Relaxed structures: CdGeAs2

In CdGeAs2, a fraction x of the Cd atoms was replaced by Mg. Every composition used one cell of 8 atoms with 2 of these sites, and the atoms and the lattice relaxed.

CdGeAs2 (I-42d), relaxed in PBE (VASP):
{"group": "I-42d", "cell": {"a": 6.056, "c": 11.496}, "sites": [["As", "8d", 0.2231, 0.75, 0.125], ["Cd", "4b", 0, 0, 0.5], ["Ge", "4a", 0, 0, 0]]}

MgCdGe2As4 (I-4), relaxed in PBE (VASP):
{"group": "I-4", "cell": {"a": 6.034, "c": 11.383}, "sites": [["As", "8g", 0.2248, 0.7534, 0.1268], ["Cd", "2b", 0, 0, 0.5], ["Ge", "2a", 0, 0, 0], ["Ge", "2c", 0, 0.5, 0.25], ["Mg", "2d", 0, 0.5, 0.75]]}
